Relaxed structures: MnRhNiSn

In MnRhNiSn at 15 GPa, every Ni atom was replaced by Co, Cu, Pd or Au. Each began in the structure of MnRhNiSn, and the atoms and the lattice relaxed at 15 GPa within its symmetry.

MnRhCoSn (F-43m), at 15 GPa, spin-polarized, relaxed in PBEsol (VASP):
{"group": "F-43m", "cell": {"a": 5.944}, "sites": [["Co", "4d", 0.25, 0.25, 0.75], ["Mn", "4a", 0, 0, 0], ["Rh", "4c", 0.25, 0.25, 0.25], ["Sn", "4b", 0, 0, 0.5]]}

MnRhCuSn (F-43m), at 15 GPa, spin-polarized, relaxed in PBEsol (VASP):
{"group": "F-43m", "cell": {"a": 6.005}, "sites": [["Cu", "4d", 0.25, 0.25, 0.75], ["Mn", "4a", 0, 0, 0], ["Rh", "4c", 0.25, 0.25, 0.25], ["Sn", "4b", 0, 0, 0.5]]}

MnRhPdSn (F-43m), at 15 GPa, spin-polarized, relaxed in PBEsol (VASP):
{"group": "F-43m", "cell": {"a": 6.115}, "sites": [["Mn", "4a", 0, 0, 0], ["Pd", "4d", 0.25, 0.25, 0.75], ["Rh", "4c", 0.25, 0.25, 0.25], ["Sn", "4b", 0, 0, 0.5]]}

MnRhAuSn (F-43m), at 15 GPa, spin-polarized, relaxed in PBEsol (VASP):
{"group": "F-43m", "cell": {"a": 6.209}, "sites": [["Au", "4d", 0.25, 0.25, 0.75], ["Mn", "4a", 0, 0, 0], ["Rh", "4c", 0.25, 0.25, 0.25], ["Sn", "4b", 0, 0, 0.5]]}
